Relaxed structures from a DFT study of Ga on Al's site in AlF3 (R-3c)

They can include metastable forms and reference structures, such as a clean host or a free molecule. Learned potentials proposed many of the starting structures, and made any amorphous part.

A periodic cell (Al37F114Ga, charge -2), relaxed in r2SCAN:
152
Lattice="0 0 -12.4844 7.326 9.8692 4.1615 12.21 -1.4099 -4.1615" pbc="T T T"
F 13.23 0.476 -15.538
Al 12.296 1.497 -14.552
F 11.212 0.357 -13.556
F 6.314 0.343 -13.494
F 8.754 1.034 -13.531
F 11.741 2.855 -13.497
F 13.618 1.215 -13.309
Al 4.843 0.005 -12.482
Al 9.782 -0.007 -12.496
Al 12.213 4.249 -12.484
Ga 19.529 8.457 -12.091
F 10.189 1.432 -11.466
F 12.644 5.658 -11.459
F 17.467 5.694 -11.458
F 10.797 -1.031 -11.43
F 8.344 -0.285 -11.386
F 5.26 1.408 -11.42
F 8.337 3.162 -11.442
F 13.229 3.181 -11.444
F 5.893 3.874 -11.445
F 10.778 3.922 -11.439
F 15.674 3.88 -11.442
F 15.38 7.206 -11.368
F 17.373 8.415 -11.369
Al 12.208 -1.409 -10.392
Al 4.859 2.835 -10.396
Al 9.775 2.832 -10.406
Al 14.657 2.811 -10.408
Al 12.201 7.062 -10.415
Al 16.97 7.085 -10.391
F 2.025 -0.02 -9.396
F 6.889 -0.003 -9.35
F 11.799 0.005 -9.372
F 3.842 1.769 -9.369
F 8.748 1.763 -9.371
F 13.633 1.758 -9.371
F 6.298 2.469 -9.36
F 11.226 2.49 -9.406
F 9.358 4.226 -9.357
F 14.214 4.225 -9.369
F 6.322 5.895 -9.385
F 11.215 5.955 -9.402
F 8.783 6.67 -9.39
F 13.626 6.715 -9.361
F 11.785 8.463 -9.371
F 4.462 4.229 -9.333
F 16.073 5.924 -9.336
F 16.553 8.367 -9.141
Al 2.425 1.399 -8.335
Al 7.327 1.409 -8.32
Al 12.197 1.409 -8.317
Al 14.63 5.634 -8.322
Al 4.904 5.674 -8.32
Al 9.8 5.659 -8.312
F 10.695 1.124 -7.395
F 3.467 0.328 -7.305
F 8.322 0.34 -7.288
F 13.228 0.356 -7.311
F 1.03 1.034 -7.269
F 5.892 1.066 -7.282
F 7.729 2.826 -7.282
F 12.643 2.812 -7.285
F 10.787 4.484 -7.322
F 5.911 4.611 -7.258
F 15.633 4.555 -7.279
F 8.39 5.279 -7.261
F 13.195 5.301 -7.299
F 15.045 7.048 -7.281
F 13.22 8.818 -7.281
F 10.757 9.466 -7.294
F 2.902 2.784 -7.225
F 10.486 6.898 -7.203
F 8.454 8.039 -7.223
Al 12.2 4.218 -6.254
Al 4.886 -0.013 -6.245
Al 9.783 0.007 -6.237
Al 7.346 4.241 -6.234
Al 9.799 8.34 -6.231
Al 14.653 8.471 -6.247
F 11.213 -0.113 -5.333
F 6.302 -0.349 -5.197
F 4.473 1.41 -5.211
F 9.265 1.444 -5.224
F 14.247 1.454 -5.228
F 6.31 3.179 -5.198
F 11.195 3.159 -5.209
F 3.873 3.903 -5.188
F 8.752 3.889 -5.17
F 13.652 3.918 -5.239
F 11.788 5.627 -5.202
F 6.931 5.657 -5.208
F 16.647 5.66 -5.246
F 13.651 7.382 -5.205
F 18.514 7.397 -5.212
F 6.291 8.125 -5.235
F 11.249 8.142 -5.173
F 16.077 8.111 -5.212
F 8.889 7.337 -4.989
Al 4.877 2.817 -4.157
Al 9.782 2.784 -4.158
Al 14.617 2.841 -4.151
Al 12.222 7.035 -4.161
Al 17.098 7.041 -4.158
Al 7.32 7.069 -4.175
F 2.946 0.041 -3.231
F 15.14 4.281 -3.16
F 17.493 8.46 -3.15
F 7.696 -0.038 -3.101
F 5.904 1.76 -3.121
F 10.842 1.763 -3.133
F 8.358 2.444 -3.097
F 3.453 2.488 -3.127
F 5.3 4.231 -3.119
F 10.171 4.221 -3.118
F 8.283 5.963 -3.066
F 13.226 5.957 -3.137
F 5.872 6.701 -3.144
F 10.788 6.688 -3.122
F 15.658 6.725 -3.127
F 12.655 8.441 -3.115
F 7.703 8.459 -3.108
F 13.2 2.81 -3.043
Al 2.436 1.391 -2.075
Al 7.321 1.384 -2.074
Al 4.867 5.642 -2.083
Al 9.753 5.637 -2.085
Al 14.663 5.64 -2.094
F 1.616 0.215 -1.166
F 3.94 1.121 -1.063
F 14.196 7.048 -1.081
F 11.191 8.771 -1.083
F 16.034 8.793 -1.067
F 6.919 2.812 -1.036
F 3.869 4.583 -1.035
F 8.764 4.561 -1.028
F 13.65 4.579 -1.039
F 6.306 5.287 -1.05
F 11.199 5.314 -1.045
F 16.083 5.3 -1.048
F 9.353 7.05 -1.05
F 8.753 9.518 -1.049
Al 7.323 4.234 0.003
Al 14.648 8.421 0.009
Al 9.769 8.469 0.005
F 5.884 7.291 0.926
F 7.75 5.63 1.034
F 10.763 7.38 1.036
F 8.343 8.101 1.011
F 13.138 8.153 1
F 3.439 3.218 1.061
Al 7.308 7.06 2.084
F 6.697 8.361 2.987

A periodic cell (Al15F48Ga, charge -2), relaxed in r2SCAN:
64
Lattice="-4.884 -8.4593 0 -9.768 0 0 -4.884 -2.8198 -8.323" pbc="T T T"
Al -14.645 -11.248 -8.32
F -11.237 -8.071 -7.277
F -13.678 -7.352 -7.251
F -8.779 -7.304 -7.278
F -6.919 -5.666 -7.307
F -11.75 -5.65 -7.263
F -11.198 -3.127 -7.277
F -14.231 -9.856 -7.248
F -16.107 -8.123 -7.239
F -8.804 -3.882 -7.248
F -6.443 -3.062 -7.216
F -9.088 -9.731 -7.075
F -13.692 -4.127 -7.132
Al -7.29 -4.2 -6.278
Al -14.666 -8.45 -6.235
Al -9.771 -8.43 -6.232
Al -12.249 -4.212 -6.241
F -10.791 -9.557 -5.249
F -15.693 -9.484 -5.191
F -13.248 -8.826 -5.23
F -15.049 -7.056 -5.176
F -10.226 -6.992 -5.239
F -8.339 -5.294 -5.23
F -5.866 -4.595 -5.215
F -10.779 -4.518 -5.219
F -12.663 -2.765 -5.212
F -13.139 -5.324 -5.058
F -7.766 -2.859 -5.106
F -8.368 -8.661 -5.036
Al -12.214 -9.849 -4.173
Al -9.786 -5.601 -4.194
Al -7.342 -9.831 -4.14
Al -14.644 -5.652 -4.132
F -11.668 -8.299 -3.452
F -11.209 -2.576 -3.276
F -8.809 -6.71 -3.167
F -6.407 -5.931 -3.23
F -9.323 -4.211 -3.152
F -6.899 -8.437 -3.053
F -11.208 -5.919 -3.127
F -4.513 -4.226 -3.101
F -6.306 -2.394 -3.086
F -3.863 -1.761 -3.088
F -8.775 -1.721 -3.115
F -13.646 -6.733 -3.05
Al -12.107 -7.149 -2.089
Al -7.405 -6.946 -2.079
Al -9.84 -2.837 -2.089
Al -4.894 -2.814 -2.061
F -12.311 -8.676 -1.3
F -10.548 -7.216 -1.082
F -8.022 -5.47 -1.122
F -10.795 -4.085 -1.102
F -5.96 -3.857 -1.06
F -3.457 -3.249 -1.081
F -10.655 -1.696 -1.129
F -8.323 -8.095 -1.032
F -6.131 -6.791 -0.985
F -12.616 -5.771 -0.982
F -8.407 -3.079 -1.007
F -5.212 -1.418 -1.005
Ga -14.469 -8.338 -0.377
Al -12.215 -4.281 -0.014
Al -7.387 -4.194 -0.006

A periodic cell (Al15F48Ga, charge -2), relaxed in r2SCAN:
64
Lattice="-4.884 -8.4593 0 -9.768 0 0 -4.884 -2.8198 -8.323" pbc="T T T"
Ga -4.887 -2.818 -8.315
F -14.259 -9.888 -7.255
F -16.08 -8.082 -7.255
F -11.155 -8.147 -7.319
F -13.609 -7.41 -7.258
F -6.896 -5.589 -7.322
F -11.237 -3.18 -7.314
F -8.747 -7.205 -7.225
F -11.629 -5.734 -7.23
F -8.914 -3.98 -7.237
F -8.866 -9.589 -7.095
F -13.634 -4.44 -7.099
F -6.802 -2.88 -7.094
Al -14.649 -8.459 -6.251
Al -9.717 -8.419 -6.222
Al -12.196 -4.29 -6.223
Al -7.382 -4.209 -6.225
F -5.861 -4.552 -5.257
F -12.658 -2.8 -5.254
F -10.773 -9.56 -5.246
F -15.692 -9.484 -5.219
F -13.237 -8.851 -5.222
F -15.016 -7.041 -5.223
F -10.241 -7.026 -5.199
F -8.33 -5.361 -5.206
F -10.727 -4.536 -5.2
F -8.361 -8.657 -4.988
F -13.077 -5.344 -4.985
F -7.852 -2.918 -4.987
Al -14.65 -5.639 -4.165
Al -9.766 -5.64 -4.162
Al -12.207 -1.411 -4.163
Al -7.324 -1.41 -4.163
F -11.683 -8.364 -3.333
F -6.455 -5.935 -3.344
F -11.169 -2.622 -3.335
F -6.874 -8.48 -3.072
F -13.672 -6.725 -3.072
F -8.804 -6.745 -3.123
F -11.202 -5.922 -3.118
F -9.291 -4.256 -3.124
F -4.515 -4.238 -3.105
F -6.293 -2.429 -3.104
F -3.839 -1.795 -3.107
F -8.757 -1.719 -3.079
Al -12.155 -7.07 -2.098
Al -7.333 -6.991 -2.104
Al -9.811 -2.86 -2.102
Al -4.881 -2.82 -2.076
F -12.753 -8.39 -1.226
F -5.89 -6.843 -1.236
F -10.656 -1.684 -1.23
F -10.623 -7.304 -1.09
F -7.896 -5.548 -1.094
F -10.783 -4.073 -1.1
F -5.92 -3.871 -1.067
F -3.45 -3.195 -1.071
F -5.274 -1.391 -1.073
F -8.295 -8.099 -1.013
F -12.637 -5.686 -1.005
F -8.372 -3.135 -1.008
Al -12.207 -4.229 -0.002
Al -7.322 -4.23 -0.001
Al -4.882 -0.001 -0.002

A periodic cell (Al15F48Ga), relaxed in HSE06:
64
Lattice="-4.884 -8.4593 0 -9.768 0 0 -4.884 -2.8198 -8.323" pbc="T T T"
F -14.249 -9.874 -7.279
F -16.076 -8.1 -7.279
F -11.179 -8.125 -7.301
F -13.627 -7.406 -7.281
F -8.747 -7.371 -7.268
F -11.776 -5.658 -7.266
F -6.907 -5.62 -7.302
F -8.777 -3.891 -7.266
F -11.213 -3.174 -7.303
F -9.273 -9.834 -7.248
F -13.647 -3.969 -7.246
F -6.381 -3.114 -7.248
Al -14.65 -8.459 -6.243
Al -9.763 -8.441 -6.231
Al -12.194 -4.241 -6.231
Al -7.341 -4.236 -6.231
F -15.672 -9.511 -5.204
F -10.786 -9.528 -5.22
F -13.227 -8.82 -5.206
F -8.347 -8.781 -5.168
F -15.047 -7.047 -5.206
F -10.204 -7.04 -5.202
F -13.194 -5.297 -5.165
F -8.333 -5.318 -5.201
F -10.76 -4.56 -5.202
F -5.887 -4.578 -5.221
F -12.622 -2.811 -5.22
F -7.754 -2.841 -5.167
Al -14.65 -5.64 -4.163
Al -9.766 -5.64 -4.163
Al -12.207 -1.41 -4.163
Al -7.324 -1.41 -4.163
F -11.777 -8.439 -3.158
F -6.338 -5.981 -3.159
F -11.185 -2.499 -3.158
F -6.909 -8.469 -3.104
F -13.645 -6.7 -3.104
F -8.773 -6.719 -3.122
F -11.199 -5.961 -3.124
F -9.329 -4.239 -3.123
F -4.485 -4.232 -3.12
F -6.304 -2.459 -3.12
F -8.746 -1.751 -3.106
F -3.859 -1.77 -3.122
Al -12.191 -7.044 -2.094
Al -7.337 -7.038 -2.095
Al -9.769 -2.837 -2.094
Al -4.882 -2.82 -2.082
F -13.151 -8.164 -1.077
F -10.754 -7.388 -1.059
F -5.885 -7.31 -1.079
F -7.755 -5.622 -1.059
F -10.785 -3.909 -1.059
F -10.259 -1.445 -1.077
F -8.319 -8.105 -1.023
F -12.625 -5.658 -1.024
F -5.905 -3.874 -1.045
F -8.352 -3.155 -1.025
F -3.456 -3.179 -1.047
F -5.282 -1.405 -1.047
Al -12.208 -4.229 -0.001
Al -7.324 -4.229 -0.001
Ga -9.766 -0.001 -0.002
Al -4.882 0 -0.001

A periodic cell (Al15F48Ga, charge -1, net moment 1 μB), relaxed in HSE06:
64
Lattice="-4.884 -8.4593 0 -9.768 0 0 -4.884 -2.8198 -8.323" pbc="T T T"
F -14.253 -9.879 -7.268
F -16.078 -8.093 -7.267
F -11.17 -8.132 -7.311
F -13.619 -7.407 -7.269
F -6.907 -5.609 -7.312
F -11.223 -3.181 -7.314
F -9.103 -9.726 -7.165
F -8.744 -7.291 -7.244
F -11.709 -5.7 -7.243
F -13.636 -4.172 -7.165
F -8.846 -3.928 -7.244
F -6.56 -3.022 -7.167
Al -14.65 -8.46 -6.247
Al -9.741 -8.432 -6.227
Al -12.196 -4.265 -6.226
Al -7.359 -4.222 -6.228
F -15.681 -9.496 -5.21
F -10.791 -9.538 -5.235
F -13.234 -8.835 -5.213
F -15.03 -7.047 -5.211
F -10.221 -7.032 -5.202
F -8.331 -5.336 -5.202
F -5.876 -4.579 -5.237
F -10.744 -4.549 -5.202
F -12.63 -2.801 -5.236
F -8.35 -8.714 -5.08
F -13.136 -5.326 -5.079
F -7.807 -2.876 -5.081
Al -14.649 -5.639 -4.162
Al -9.766 -5.639 -4.162
Al -12.208 -1.41 -4.163
Al -7.324 -1.41 -4.163
F -11.725 -8.403 -3.245
F -6.396 -5.954 -3.247
F -11.181 -2.564 -3.245
F -6.902 -8.478 -3.089
F -13.656 -6.701 -3.089
F -8.787 -6.73 -3.124
F -11.2 -5.943 -3.123
F -9.31 -4.248 -3.123
F -4.501 -4.232 -3.114
F -6.298 -2.444 -3.112
F -3.851 -1.782 -3.115
F -8.741 -1.741 -3.091
Al -12.172 -7.057 -2.098
Al -7.335 -7.015 -2.099
Al -9.79 -2.848 -2.099
Al -4.881 -2.819 -2.079
F -12.972 -8.258 -1.159
F -5.895 -7.108 -1.161
F -10.428 -1.553 -1.161
F -10.686 -7.352 -1.081
F -7.823 -5.579 -1.082
F -10.788 -3.987 -1.081
F -5.912 -3.871 -1.056
F -3.454 -3.186 -1.058
F -5.278 -1.4 -1.057
F -8.308 -8.099 -1.012
F -12.625 -5.67 -1.012
F -8.362 -3.147 -1.014
Al -12.208 -4.23 -0.001
Al -7.324 -4.23 -0.001
Ga -9.766 0 -0.001
Al -4.882 0 -0.001

A periodic cell (Al15F48Ga, charge -2), relaxed in HSE06:
64
Lattice="-4.884 -8.4593 0 -9.768 0 0 -4.884 -2.8198 -8.323" pbc="T T T"
Al -12.167 -7.072 -8.303
Al -7.311 -7.015 -8.291
Ga -5.358 -3.109 -7.882
F -14.387 -9.797 -7.353
F -13.407 -4.11 -7.373
F -11.165 -8.136 -7.27
F -8.747 -7.387 -7.276
F -6.946 -5.603 -7.287
F -8.819 -3.959 -7.303
F -9.263 -9.853 -7.184
F -16.084 -8.046 -7.218
F -13.595 -7.393 -7.246
F -11.634 -5.734 -7.228
F -11.129 -3.177 -7.248
F -12.185 -10.636 -6.92
Al -7.24 -3.916 -6.368
Al -14.641 -8.452 -6.236
Al -9.736 -8.497 -6.232
Al -12.14 -4.272 -6.249
F -15.652 -9.521 -5.203
F -13.241 -8.866 -5.201
F -10.149 -7.074 -5.195
F -15.025 -7.05 -5.187
F -13.179 -5.3 -5.175
F -8.334 -5.281 -5.232
F -10.76 -4.583 -5.158
F -5.87 -4.552 -5.2
F -12.615 -2.825 -5.236
F -10.739 -9.525 -5.116
F -8.305 -8.785 -5.142
F -7.76 -2.99 -4.854
Al -9.692 -5.658 -4.176
Al -4.876 -5.61 -4.175
Al -12.181 -1.44 -4.164
Al -7.32 -1.431 -4.136
F -11.795 -8.435 -3.183
F -11.169 -2.585 -3.229
F -6.876 -8.497 -3.119
F -8.69 -6.725 -3.126
F -13.613 -6.639 -3.133
F -11.139 -6.026 -3.115
F -6.299 -5.98 -3.144
F -9.316 -4.273 -3.077
F -4.46 -4.206 -3.121
F -3.827 -1.777 -3.106
F -8.731 -1.745 -3.075
F -6.271 -2.429 -3.044
Al -7.268 -7.068 -2.059
Al -9.749 -2.849 -2.086
Al -4.859 -2.819 -2.059
Al -12.229 -7.08 -2.046
F -10.305 -1.488 -1.231
F -13.163 -8.116 -1.088
F -8.347 -8.137 -1.074
F -10.736 -7.428 -1.084
F -5.904 -7.344 -1.054
F -12.565 -5.61 -1.024
F -7.745 -5.631 -1.038
F -10.754 -3.925 -1.026
F -5.864 -3.911 -1.041
F -8.31 -3.194 -1.013
F -3.433 -3.166 -1.05
F -5.282 -1.424 -1.03
Al -9.747 -8.458 0

A periodic cell (Al15F48Ga, charge +1, net moment 1 μB), relaxed in HSE06:
64
Lattice="-4.884 -8.4593 0 -9.768 0 0 -4.884 -2.8198 -8.323" pbc="T T T"
Al -17.097 -7.07 -8.305
F -14.253 -9.872 -7.297
F -16.07 -8.099 -7.273
F -11.192 -8.113 -7.296
F -13.62 -7.424 -7.282
F -8.749 -7.423 -7.25
F -11.809 -5.638 -7.284
F -8.543 -3.791 -7.319
F -11.135 -3.195 -7.324
F -6.676 -3.032 -7.259
F -9.418 -9.914 -7.246
F -6.897 -5.624 -7.236
F -13.684 -3.93 -7.24
Al -14.646 -8.455 -6.236
Al -9.808 -8.458 -6.215
Al -12.181 -4.238 -6.241
Al -7.303 -4.357 -6.042
F -10.712 -4.566 -5.257
F -10.83 -9.579 -5.233
F -15.684 -9.495 -5.214
F -13.244 -8.884 -5.204
F -8.391 -8.834 -5.188
F -10.241 -7.066 -5.177
F -15.014 -7.025 -5.211
F -8.348 -5.419 -5.185
F -13.156 -5.289 -5.151
F -5.79 -4.533 -5.222
F -12.588 -2.817 -5.242
F -7.756 -2.943 -5.055
Al -9.81 -5.655 -4.152
Al -12.21 -1.413 -4.172
Al -14.599 -5.646 -4.143
Al -7.333 -1.42 -4.124
F -11.76 -8.404 -3.194
F -6.343 -5.964 -3.207
F -11.258 -5.891 -3.155
F -11.175 -2.482 -3.156
F -6.932 -8.448 -3.141
F -13.664 -6.731 -3.085
F -8.811 -6.713 -3.109
F -9.341 -4.244 -3.14
F -4.469 -4.249 -3.085
F -6.289 -2.427 -3.073
F -3.839 -1.795 -3.114
F -8.746 -1.735 -3.055
Al -12.179 -7.007 -2.139
Al -7.335 -7.016 -2.14
Al -9.783 -2.86 -2.094
Al -4.861 -2.822 -2.061
F -13.027 -8.201 -1.103
F -10.728 -7.31 -1.127
F -5.861 -7.339 -1.131
F -7.716 -5.619 -1.08
F -10.807 -3.911 -1.053
F -8.307 -8.07 -1.045
F -12.641 -5.678 -1.013
F -5.903 -3.845 -1.026
F -8.379 -3.168 -1.021
F -3.455 -3.179 -0.996
F -10.3 -1.461 -1.03
F -5.213 -1.379 -1.013
Ga -14.541 -8.456 -0.14
Al -9.788 -8.359 -0.091
Al -7.33 -4.228 -0.007

A periodic cell (Al15F48Ga), relaxed in DD-RSH-CAM:
64
Lattice="-4.884 -8.4593 0 -9.768 0 0 -4.884 -2.8198 -8.323" pbc="T T T"
F -14.382 -9.873 -7.28
F -16.008 -7.987 -7.281
F -11.116 -8.018 -7.304
F -13.562 -7.522 -7.283
F -8.681 -7.477 -7.263
F -11.901 -5.662 -7.261
F -7.032 -5.62 -7.304
F -8.718 -3.78 -7.261
F -11.152 -3.282 -7.306
F -9.408 -9.837 -7.243
F -13.582 -3.851 -7.242
F -6.312 -3.229 -7.245
Al -14.65 -8.459 -6.243
Al -9.762 -8.439 -6.229
Al -12.193 -4.243 -6.229
Al -7.342 -4.237 -6.229
F -15.738 -9.395 -5.203
F -10.851 -9.42 -5.222
F -13.294 -8.935 -5.206
F -8.411 -8.891 -5.166
F -14.914 -7.047 -5.206
F -10.081 -7.04 -5.2
F -13.257 -5.186 -5.162
F -8.394 -5.211 -5.198
F -10.822 -4.666 -5.2
F -5.947 -4.689 -5.224
F -12.495 -2.808 -5.224
F -7.627 -2.841 -5.165
Al -14.65 -5.64 -4.163
Al -9.766 -5.64 -4.163
Al -12.207 -1.41 -4.163
Al -7.324 -1.41 -4.163
F -11.904 -8.438 -3.16
F -6.275 -6.092 -3.162
F -11.121 -2.389 -3.16
F -7.037 -8.472 -3.101
F -13.584 -6.588 -3.101
F -8.711 -6.612 -3.124
F -11.138 -6.067 -3.127
F -9.452 -4.239 -3.125
F -4.618 -4.232 -3.12
F -6.238 -2.345 -3.12
F -8.679 -1.86 -3.103
F -3.794 -1.885 -3.123
Al -12.189 -7.043 -2.096
Al -7.338 -7.037 -2.096
Al -9.77 -2.839 -2.096
Al -4.882 -2.82 -2.082
F -13.221 -8.049 -1.08
F -10.813 -7.498 -1.065
F -5.949 -7.428 -1.083
F -7.629 -5.617 -1.065
F -10.851 -3.803 -1.064
F -10.124 -1.442 -1.082
F -8.38 -7.996 -1.02
F -12.5 -5.659 -1.022
F -5.97 -3.758 -1.043
F -8.415 -3.262 -1.023
F -3.523 -3.294 -1.046
F -5.149 -1.406 -1.046
Al -12.208 -4.23 -0.001
Al -7.324 -4.229 -0.001
Ga -9.766 -0.001 -0.002
Al -4.882 0 -0.001

A periodic cell (Al15F48Ga, charge -1, net moment 1 μB), relaxed in DD-RSH-CAM:
64
Lattice="-4.884 -8.4593 0 -9.768 0 0 -4.884 -2.8198 -8.323" pbc="T T T"
F -14.389 -9.878 -7.27
F -16.01 -7.979 -7.27
F -11.103 -8.048 -7.336
F -13.554 -7.524 -7.273
F -7.013 -5.594 -7.336
F -11.184 -3.279 -7.338
F -8.676 -7.38 -7.218
F -11.818 -5.715 -7.216
F -8.806 -3.826 -7.216
F -9.203 -9.738 -7.128
F -13.598 -4.079 -7.128
F -6.5 -3.103 -7.13
Al -14.649 -8.459 -6.245
Al -9.749 -8.425 -6.214
Al -12.187 -4.262 -6.214
Al -7.362 -4.232 -6.213
F -15.75 -9.377 -5.213
F -10.861 -9.443 -5.244
F -13.303 -8.955 -5.216
F -14.892 -7.046 -5.215
F -10.14 -7.026 -5.199
F -8.377 -5.269 -5.197
F -5.923 -4.688 -5.245
F -10.78 -4.62 -5.198
F -12.51 -2.787 -5.246
F -8.419 -8.802 -5.059
F -13.178 -5.222 -5.056
F -7.699 -2.892 -5.058
Al -14.65 -5.64 -4.163
Al -9.766 -5.64 -4.163
Al -12.208 -1.41 -4.163
Al -7.324 -1.41 -4.163
F -11.832 -8.387 -3.268
F -6.354 -6.057 -3.269
F -11.113 -2.478 -3.267
F -7.022 -8.492 -3.079
F -8.752 -6.658 -3.126
F -13.608 -6.59 -3.08
F -11.155 -6.009 -3.128
F -9.393 -4.253 -3.126
F -4.639 -4.233 -3.111
F -6.229 -2.325 -3.111
F -3.781 -1.903 -3.113
F -8.67 -1.836 -3.082
Al -12.169 -7.048 -2.112
Al -7.345 -7.017 -2.112
Al -9.783 -2.853 -2.111
Al -4.882 -2.82 -2.08
F -13.032 -8.177 -1.195
F -5.934 -7.2 -1.197
F -10.329 -1.54 -1.197
F -10.725 -7.453 -1.11
F -7.714 -5.564 -1.109
F -10.856 -3.9 -1.108
F -5.977 -3.756 -1.053
F -3.522 -3.302 -1.056
F -5.142 -1.401 -1.055
F -8.347 -8 -0.987
F -12.518 -5.685 -0.99
F -8.428 -3.232 -0.99
Al -12.208 -4.23 -0.001
Al -7.324 -4.229 -0.001
Ga -9.766 0 -0.001
Al -4.882 0 -0.001

A periodic cell (Al15F48Ga, charge +1, net moment 1 μB), relaxed in DD-RSH-CAM:
64
Lattice="-4.884 -8.4593 0 -9.768 0 0 -4.884 -2.8198 -8.323" pbc="T T T"
F -11.174 -3.283 -7.354
F -14.407 -9.881 -7.282
F -9.424 -9.847 -7.306
F -11.102 -7.998 -7.301
F -16 -7.937 -7.266
F -13.548 -7.547 -7.281
F -11.953 -5.642 -7.272
F -7.041 -5.538 -7.327
F -8.668 -7.462 -7.215
F -13.652 -3.805 -7.209
F -8.695 -3.775 -7.193
F -6.504 -2.867 -7.243
Al -14.649 -8.46 -6.24
Al -9.777 -8.44 -6.22
Al -12.189 -4.239 -6.228
Al -7.48 -4.383 -6.081
F -10.876 -9.522 -5.303
F -10.774 -4.686 -5.253
F -5.951 -4.672 -5.289
F -15.754 -9.371 -5.205
F -13.298 -8.992 -5.219
F -8.446 -8.929 -5.173
F -14.885 -7.04 -5.204
F -13.251 -5.172 -5.151
F -12.463 -2.816 -5.224
F -10.15 -7.099 -5.13
F -8.399 -5.417 -5.128
F -7.653 -2.937 -5.098
Al -14.643 -5.645 -4.158
Al -12.208 -1.413 -4.164
Al -7.323 -1.408 -4.152
Al -9.814 -5.672 -4.121
F -11.832 -8.369 -3.272
F -6.318 -6.093 -3.21
F -9.432 -4.225 -3.158
F -7.07 -8.463 -3.109
F -13.596 -6.595 -3.067
F -11.206 -5.938 -3.127
F -4.655 -4.236 -3.128
F -11.098 -2.359 -3.149
F -6.231 -2.309 -3.107
F -3.779 -1.909 -3.118
F -8.662 -1.817 -3.054
F -8.795 -6.64 -3.032
Al -12.126 -7.017 -2.147
Al -7.342 -7.04 -2.103
Al -9.768 -2.845 -2.096
Al -4.88 -2.824 -2.078
F -13.004 -8.178 -1.178
F -10.717 -7.469 -1.148
F -5.868 -7.45 -1.141
F -7.585 -5.641 -1.055
F -10.869 -3.802 -1.077
F -12.495 -5.722 -0.968
F -5.985 -3.734 -1.04
F -8.437 -3.284 -1.019
F -3.532 -3.332 -1.042
F -10.14 -1.445 -1.008
F -5.099 -1.401 -1.032
F -8.285 -8.025 -0.934
Ga -14.424 -8.409 -0.171
Al -9.763 -8.447 -0.012
Al -12.212 -4.24 -0.002
Al -7.327 -4.231 -0.002

A periodic cell (Al15F48Ga, charge +1, net moment 1 μB), relaxed in HSE06:
64
Lattice="-4.884 -8.4593 0 -9.768 0 0 -4.884 -2.8198 -8.323" pbc="T T T"
F -14.275 -9.875 -7.278
F -9.307 -9.856 -7.289
F -16.073 -8.053 -7.258
F -11.168 -8.106 -7.303
F -13.618 -7.423 -7.279
F -11.82 -5.637 -7.283
F -6.928 -5.55 -7.317
F -11.213 -3.18 -7.326
F -8.739 -7.372 -7.245
F -13.7 -3.914 -7.218
F -8.726 -3.862 -7.222
F -6.588 -2.767 -7.239
Al -14.652 -8.456 -6.239
Al -9.777 -8.441 -6.236
Al -12.184 -4.238 -6.227
Al -7.439 -4.369 -6.093
F -10.827 -9.631 -5.314
F -5.892 -4.569 -5.271
F -15.69 -9.486 -5.202
F -13.235 -8.871 -5.215
F -8.39 -8.821 -5.177
F -10.243 -7.092 -5.156
F -15.022 -7.035 -5.202
F -13.195 -5.281 -5.167
F -10.72 -4.594 -5.242
F -12.591 -2.823 -5.213
F -8.341 -5.481 -5.147
F -7.769 -2.926 -5.103
Al -14.635 -5.643 -4.156
Al -2.444 -1.413 -4.163
Al -9.802 -5.674 -4.13
Al -7.335 -1.417 -4.149
F -11.729 -8.399 -3.245
F -6.351 -5.983 -3.189
F -6.941 -8.457 -3.114
F -13.634 -6.704 -3.085
F -8.822 -6.738 -3.053
F -11.238 -5.885 -3.127
F -9.329 -4.246 -3.143
F -4.513 -4.231 -3.132
F -11.173 -2.473 -3.142
F -6.3 -2.421 -3.105
F -3.851 -1.784 -3.118
F -8.742 -1.736 -3.074
Al -12.136 -7.026 -2.136
Al -7.329 -7.032 -2.104
Al -9.774 -2.853 -2.098
Al -4.878 -2.821 -2.079
F -12.978 -8.256 -1.15
F -10.683 -7.377 -1.118
F -5.818 -7.334 -1.129
F -7.716 -5.637 -1.054
F -10.8 -3.9 -1.057
F -3.46 -3.216 -1.051
F -12.605 -5.714 -0.987
F -5.918 -3.848 -1.045
F -8.376 -3.168 -1.023
F -10.27 -1.441 -1.022
F -5.225 -1.394 -1.031
F -8.224 -8.117 -0.936
Ga -14.463 -8.43 -0.153
Al -9.765 -8.44 -0.006
Al -12.214 -4.24 -0.003
Al -7.328 -4.228 -0.005
